Relaxed structures: Ti2Mn2Ir2GaSi

In Ti2Mn2Ir2GaSi, one Si atom in 4 was replaced by Al or Sn. All runs used one cell of 32 atoms, in which the atoms and the lattice relaxed.

Ti2Mn2Ir2GaSi (P-4m2), spin-polarized, relaxed in PBEsol:
{"group": "P-4m2", "cell": {"a": 4.174, "c": 5.918}, "sites": [["Ga", "1b", 0.5, 0.5, 0], ["Ir", "2g", 0, 0.5, 0.7439], ["Mn", "2g", 0, 0.5, 0.2557], ["Si", "1d", 0, 0, 0.5], ["Ti", "1a", 0, 0, 0], ["Ti", "1c", 0.5, 0.5, 0.5]]}

Al substituting for Si in Ti2Mn2Ir2GaSi (P-4m2), 1 in 4, spin-polarized, relaxed in PBEsol:
{"group": "I-4m2", "cell": {"a": 8.37, "c": 11.856}, "sites": [["Al", "2a", 0, 0, 0], ["Ga", "8h", 0.25, 0.25, 0.25], ["Ir", "8i", 0, 0.2494, 0.6216], ["Ir", "8i", 0, 0.2525, 0.1227], ["Mn", "8i", 0, 0.2492, 0.378], ["Mn", "8i", 0, 0.2536, 0.8763], ["Si", "2b", 0, 0, 0.5], ["Si", "4f", 0, 0.5, 0.5001], ["Ti", "2c", 0, 0.5, 0.25], ["Ti", "2d", 0, 0.5, 0.75], ["Ti", "4e", 0, 0, 0.2496], ["Ti", "8g", 0.2499, 0.2499, 0]]}

Sn substituting for Si in Ti2Mn2Ir2GaSi (P-4m2), 1 in 4, spin-polarized, relaxed in PBEsol:
{"group": "I-4m2", "cell": {"a": 8.414, "c": 11.891}, "sites": [["Ga", "8h", 0.2489, 0.2511, 0.25], ["Ir", "8i", 0, 0.2481, 0.3785], ["Ir", "8i", 0, 0.2599, 0.8744], ["Mn", "8i", 0, 0.248, 0.622], ["Mn", "8i", 0, 0.2583, 0.1252], ["Si", "2b", 0, 0, 0.5], ["Si", "4f", 0, 0.5, 0.0017], ["Sn", "2a", 0, 0, 0], ["Ti", "2c", 0, 0.5, 0.25], ["Ti", "2d", 0, 0.5, 0.75], ["Ti", "4e", 0, 0, 0.2514], ["Ti", "8g", 0.2484, 0.2484, 0.5]]}
